Relaxed structures: ZrPtS4

A uniaxial stress strained ZrPtS4 along [010]. Positive strain is tensile. Indices refer to the conventional cell of the ordered crystal (P2/m). On the hexagonal axes of the simpler crystal in which Zr and Pt aren't told apart, [010] is of the type <11-20>. The atoms and the rest of the lattice relaxed, so that the only stress is the imposed one.

ZrPtS4 (P2/m), -1.5% uniaxial strain along [010], relaxed in PBE+D3(BJ) (GPAW):
{"group": "P2/m", "cell": {"a": 5.638, "b": 3.554, "c": 5.851, "beta": 92.46}, "sites": [["Pt", "1a", 0, 0, 0], ["S", "2m", 0.2698, 0, 0.6831], ["S", "2n", 0.252, 0.5, 0.1494], ["Zr", "1f", 0, 0.5, 0.5]]}

ZrPtS4 (P2/m), +1.5% uniaxial strain along [010], relaxed in PBE+D3(BJ) (GPAW):
{"group": "P2/m", "cell": {"a": 5.578, "b": 3.662, "c": 5.808, "beta": 93.34}, "sites": [["Pt", "1a", 0, 0, 0], ["S", "2m", 0.2697, 0, 0.6827], ["S", "2n", 0.2505, 0.5, 0.1483], ["Zr", "1f", 0, 0.5, 0.5]]}

ZrPtS4 (P2/m), +3% uniaxial strain along [010], relaxed in PBE+D3(BJ) (GPAW):
{"group": "P2/m", "cell": {"a": 5.548, "b": 3.717, "c": 5.785, "beta": 93.82}, "sites": [["Pt", "1a", 0, 0, 0], ["S", "2m", 0.2697, 0, 0.6827], ["S", "2n", 0.2501, 0.5, 0.148], ["Zr", "1f", 0, 0.5, 0.5]]}

ZrPtS4 (P2/m), +3% uniaxial strain along [010], other dimensions held, relaxed in PBE+D3(BJ) (GPAW):
{"group": "P2/m", "cell": {"a": 5.608, "b": 3.717, "c": 5.83, "beta": 92.89}, "sites": [["Pt", "1a", 0, 0, 0], ["S", "2m", 0.2657, 0, 0.6799], ["S", "2n", 0.2463, 0.5, 0.145], ["Zr", "1f", 0, 0.5, 0.5]]}
